Crystal record: GeSeS (P4/mbm)

This crystal was modelled from PbSe2 (I4/mcm) by making a 1 + 1 superlattice of Se and S (001) planes, then replacing Pb by Ge.

How was it computed?
Our DFT code relaxed the cell in r2SCAN, with our DFT code's soft PAW datasets, plane waves to 500 eV, Gaussian smearing of 0.1 eV. A copy was also relaxed with the hybrid HSE06 (our DFT code) and PBEsol (our DFT code).

Computing times, on virtual CPUs of a shared AMD EPYC server
Method | k-points | One run
r2SCAN (our DFT code) | 5×5×4 | 42 s on 1 CPU
r2SCAN (VASP) | 5×5×4 | not given
PBEsol (our DFT code) | 5×5×4 | 28 s on 1 CPU
LAK (VASP) | 5×5×4 | not given
mBEEF (VASP) | 5×5×4 | not given
HSE06 (our DFT code) | 5×5×4 | 46 s on 6 CPUs
HISS+SOC (our DFT code) | 5×5×4 | 2.8 min on 16 CPUs
One run is the wall time to compute the 12-atom cell from scratch, at fixed geometry with those k-points, plus any analysis of its bands, orbitals and charges, which differs between methods.

A machine-learned potential finds that this structure, once disturbed, distorts and gains at least 59 meV per atom. The formation energy's elemental references include the S8 molecule. HSE06 tends to make a metal's bands too wide and its moments too large, so a GGA is often nearer to measurement. The density of states is a broadened average over interpolated bands, and can be 20% or more from the value at the Fermi level itself.

Where are the atoms?
The crystal is tetragonal (P4/mbm). Its primitive cell in fractional coordinates:
a, b, c = 6.026, 6.026, 6.93 Å; α, β, γ = 90°, 90°, 90°
S 0.1214 0.6214 0
S 0.8786 0.3786 0
S 0.6214 0.8786 0
S 0.3786 0.1214 0
Se 0.6395 0.1395 0.5
Se 0.3605 0.8605 0.5
Se 0.1395 0.3605 0.5
Se 0.8605 0.6395 0.5
Ge 0.5 0.5 0.7611
Ge 0 0 0.2389
Ge 0 0 0.7611
Ge 0.5 0.5 0.2389

What does the calculation predict?
Property | Method and value
Formation energy (eV/atom) | r2SCAN gives 0.061, HSE06 gives 0.066, PBEsol gives −0.059
Volume per atom (Å³) | r2SCAN gives 20.97, HSE06 gives 20.72, PBEsol gives 20.03
Density of states within 0.4 eV of E_F (states/eV per atom) | r2SCAN gives 0.08, HSE06 gives 0.05, PBEsol gives 0.16
Highest phonon at Γ (cm⁻¹) | HSE06 gives 501, PBEsol gives 466

It has no band gap in r2SCAN. It has none in HSE06 or HISS+SOC either.

What is known of its stability?
At 0 K, PBEsol finds it unstable, with imaginary vibration at the zone centre (down to 74i cm⁻¹). In r2SCAN it is unstable against its elements.